Relaxed structures: LaYTa2O8

In LaYTa2O8, a fraction x of the Ta atoms was replaced by Nb. Every composition used one cell of 12 atoms with 2 of these sites, and the atoms and the lattice relaxed.

LaYTaNbO8 (P2), relaxed in PBEsol (VASP):
{"group": "P2", "cell": {"a": 5.188, "b": 5.548, "c": 5.374, "beta": 96.69}, "sites": [["La", "1a", 0, 0.2343, 0], ["Nb", "1d", 0.5, 0.3089, 0.5], ["O", "2e", 0.2538, 0.0856, 0.3676], ["O", "2e", 0.2546, 0.9062, 0.8461], ["O", "2e", 0.267, 0.5671, 0.2436], ["O", "2e", 0.2763, 0.4438, 0.7384], ["Ta", "1c", 0.5, 0.6887, 0], ["Y", "1b", 0, 0.7626, 0.5]]}

LaYNb2O8 (P2), relaxed in PBEsol (VASP):
{"group": "P2", "cell": {"a": 5.179, "b": 5.532, "c": 5.375, "beta": 96.36}, "sites": [["La", "1a", 0, 0.2378, 0], ["Nb", "1c", 0.5, 0.6946, 0], ["Nb", "1d", 0.5, 0.3076, 0.5], ["O", "2e", 0.2554, 0.0828, 0.3647], ["O", "2e", 0.2554, 0.9065, 0.8458], ["O", "2e", 0.2679, 0.5654, 0.2396], ["O", "2e", 0.2715, 0.4454, 0.7319], ["Y", "1b", 0, 0.7599, 0.5]]}
